Trigonal Cu2STe from first principles

This crystal was derived from Zn2STe (R3m; itself made from ZnS by substitution) by replacing Zn by Cu.

Structure relaxed by r2SCAN in the program VASP. Relaxed separately: PBEsol (VASP) and the machine-learned potential SevenNet-l3i5.

Computing times, on virtual CPUs of a shared Intel Xeon server
Method | k-points | One run
r2SCAN (VASP) | 8×8×8 | 6.7 min on 16 CPUs
PBEsol (VASP) | 8×8×8 | 3.5 min on 6 CPUs
HSE06 (VASP) | 5×5×5 | 97 min on 16 CPUs
SevenNet-l3i5 | n/a | under 1 s on 1 CPU
One run is the wall time to compute the 12-atom cell from scratch, at fixed geometry with those k-points, plus any analysis of its bands, orbitals and charges, which differs between methods.

The formation energy's elemental references include the S8 molecule. The density of states is a broadened average over interpolated bands, and can be 20% or more from the value at the Fermi level itself.

The crystal is trigonal (R3m). Its primitive cell in extended XYZ format, in Å:
12
Lattice="1.8894 3.2725 0 -1.8894 3.2725 0 0 -2.1817 20.0289" pbc="T T T"
S 0 4.363 3.869
S 0 0 14.321
S 0 2.182 0.938
Cu 0 2.182 9.859
Cu 0 4.363 13.727
Cu 0 4.363 6.059
Cu 0 0 0.368
Cu 0 2.182 3.208
Cu 0 0 16.519
Te 0 4.363 17.819
Te 0 4.363 11.103
Te 0 2.182 7.362

Property | Method and value
Formation energy (eV/atom) | r2SCAN gives −0.147, PBEsol gives −0.084, SevenNet-l3i5 gives −0.108
Volume per atom (Å³) | r2SCAN gives 20.64, PBEsol gives 20.05, SevenNet-l3i5 gives 21.15
Bulk modulus (GPa) | SevenNet-l3i5 gives 68
Density of states within 0.4 eV of E_F (states/eV per atom) | r2SCAN gives 0.72, PBEsol gives 0.69

It has no band gap in r2SCAN, and the states at the Fermi level are mainly Cu d and Te p.

At 0 K, SevenNet-l3i5 finds no imaginary vibration in a supercell of 48 atoms.